Relaxed structures: HfS2

A uniaxial stress strained HfS2 along [11-20]. Positive strain is tensile. The atoms and the rest of the lattice relaxed, so that the only stress is the imposed one.

HfS2 (P-3m1), -0.75% uniaxial strain along [11-20], relaxed in r2SCAN+D3(BJ) (VASP):
{"group": "C2/m", "cell": {"a": 6.279, "b": 3.593, "c": 5.872, "beta": 90.16}, "sites": [["Hf", "2a", 0, 0, 0], ["S", "4i", 0.1667, 0.5, 0.7551]]}

HfS2 (P-3m1), -0.75% uniaxial strain along [11-20], relaxed in rev-vdW-DF2 (Quantum ESPRESSO):
{"group": "C2/m", "cell": {"a": 6.29, "b": 3.599, "c": 5.862, "beta": 90.12}, "sites": [["Hf", "2a", 0, 0, 0], ["S", "4i", 0.1669, 0.5, 0.7513]]}

HfS2 (P-3m1), +0.75% uniaxial strain along [11-20], relaxed in r2SCAN+D3(BJ) (VASP):
{"group": "C2/m", "cell": {"a": 6.261, "b": 3.647, "c": 5.857, "beta": 90.14}, "sites": [["Hf", "2a", 0, 0, 0], ["S", "4i", 0.1666, 0.5, 0.2439]]}

HfS2 (P-3m1), +0.75% uniaxial strain along [11-20], relaxed in rev-vdW-DF2 (Quantum ESPRESSO):
{"group": "C2/m", "cell": {"a": 6.273, "b": 3.654, "c": 5.846, "beta": 90.13}, "sites": [["Hf", "2a", 0, 0, 0], ["S", "4i", 0.1665, 0.5, 0.2477]]}

HfS2 (P-3m1), +1.5% uniaxial strain along [11-20], relaxed in r2SCAN+D3(BJ) (VASP):
{"group": "C2/m", "cell": {"a": 6.252, "b": 3.674, "c": 5.849, "beta": 90.3}, "sites": [["Hf", "2a", 0, 0, 0], ["S", "4i", 0.1666, 0.5, 0.2434]]}

HfS2 (P-3m1), +1.5% uniaxial strain along [11-20], relaxed in rev-vdW-DF2 (Quantum ESPRESSO):
{"group": "C2/m", "cell": {"a": 6.264, "b": 3.681, "c": 5.838, "beta": 90.27}, "sites": [["Hf", "2a", 0, 0, 0], ["S", "4i", 0.1664, 0.5, 0.2471]]}

HfS2 (P-3m1), +1.5% uniaxial strain along [11-20], relaxed in r2SCAN+rVV10 (VASP):
{"group": "C2/m", "cell": {"a": 6.258, "b": 3.678, "c": 5.851, "beta": 90.32}, "sites": [["Hf", "2a", 0, 0, 0], ["S", "4i", 0.1667, 0.5, 0.2437]]}

HfS2 (P-3m1), +1.5% uniaxial strain along [11-20], other dimensions held, relaxed in r2SCAN+D3(BJ) (VASP):
{"group": "C2/m", "cell": {"a": 6.27, "b": 3.674, "c": 5.864, "beta": 90.0}, "sites": [["Hf", "2a", 0, 0, 0], ["S", "4i", 0.1657, 0.5, 0.7576]]}

HfS2 (P-3m1), +1.5% uniaxial strain along [11-20], other dimensions held, relaxed in rev-vdW-DF2 (Quantum ESPRESSO):
{"group": "C2/m", "cell": {"a": 6.281, "b": 3.681, "c": 5.855, "beta": 90.0}, "sites": [["Hf", "2a", 0, 0, 0], ["S", "4i", 0.1656, 0.5, 0.7539]]}
